Magnetic moments of RbNa2FeF5 (P4/mbm)

The starting structure is that of RbK2PdF5 (P4/mbm), with Pd replaced by Fe, and K replaced by Na.

Method
VASP relaxed the atoms and the lattice in PBE+U, with PBE PAW potentials (F, Na_pv, Fe_pv, Rb_sv), a 520 eV cutoff, Gaussian smearing of 0.05 eV, U = 5.3 eV on Fe d and 3×3×4 k-points along the computed cell's own vectors. r2SCAN was run once at that geometry, with no U, from the same starting spins. The spins are collinear and spin–orbit coupling is left out, so no moment has an orbital part. An atom's moment is the part within a sphere round it, so the atoms' moments needn't add up to the cell's. In a test, such moments on V to Ni lay typically 0.2 to 0.4 μB from measured ordered moments. In a test, a search of spin orders like the one below ended with antiparallel spins for three in four known antiferromagnets, and with parallel ones for seven in eight ferromagnets.

Computing times, on virtual CPUs of a shared server
Method | k-points | Work | Runs | Total CPU time
PBE+U (VASP) | 3×3×4 | 1 cell of 18 atoms, relaxed | 3 | 30 min
r2SCAN (VASP) | 3×3×4 | 1 cell of 18 atoms, fixed geometry | 1 | 48 min
A total includes any relaxation, mostly from another method's geometry, and further runs for band edges, spin states, other properties or references, whose cells and meshes can differ.

A machine-learned potential finds that the relaxed structure, once disturbed, distorts and gains about 10 meV per atom or more. The PBE+U formation energy is against the pure elements, each relaxed by the same method but with no U on Fe. It includes the fitted corrections of Wang et al. (2021) that the Materials Project uses: −0.462 eV for each F and −2.256 eV for each Fe. In a test on known compounds, such values lay typically 0.05 eV per atom from measured enthalpies, and over 0.18 in one case of ten. It doesn't show whether the crystal is stable against other compounds.

Structure
The crystal is tetragonal (P4/mbm). Its 18-atom cell in POSCAR format:
RbNa2FeF5
1.0
6.8572 0 0
0 6.8572 0
0 0 6.0472
F Na Fe Rb
10 4 2 2
Direct
0.1404 0.6404 0.7699
0.8596 0.3596 0.7699
0.3596 0.1404 0.7699
0.6404 0.8596 0.7699
0.1404 0.6404 0.2301
0.6404 0.8596 0.2301
0.3596 0.1404 0.2301
0.8596 0.3596 0.2301
0 0 0.5
0.5 0.5 0.5
0.1925 0.3075 0.5
0.6925 0.1925 0.5
0.3075 0.8075 0.5
0.8075 0.6925 0.5
0.5 0 0
0 0.5 0
0 0 0
0.5 0.5 0

Spin moments in μB, in the same order of atoms:
PBE+U: 0.04 0.04 0.04 0.04 0.04 0.04 0.04 0.04 0.00 0.00 0.00 0.00 0.00 0.00 3.76 3.76 0.00 0.00
r2SCAN: 0.07 0.07 0.07 0.07 0.07 0.07 0.07 0.07 0.00 0.00 0.00 0.00 0.00 0.00 3.68 3.68 −0.01 −0.01

Results
Net spin moment of the 18-atom cell: PBE+U gives 8.00 μB, r2SCAN gives 8.00 μB
Formation energy: PBE+U gives −2.738 eV/atom
Volume: PBE+U gives 15.80 Å³ per atom

In PBE+U the state given has parallel spins, and a gap at the computed k-points. Its spins started with sizes of 5 μB on Fe. The crystal was first relaxed from a start with parallel spins, and one other pattern of signs was then tried at that geometry. The first state is the one given. The other had antiparallel spins that cancel, and lay within 1 meV per atom of Fe of it, above or below. So small a difference leaves the true order open. The relaxation kept the symmetry of the atoms and their starting spins. Any distortions of under 0.02 Å were then averaged out.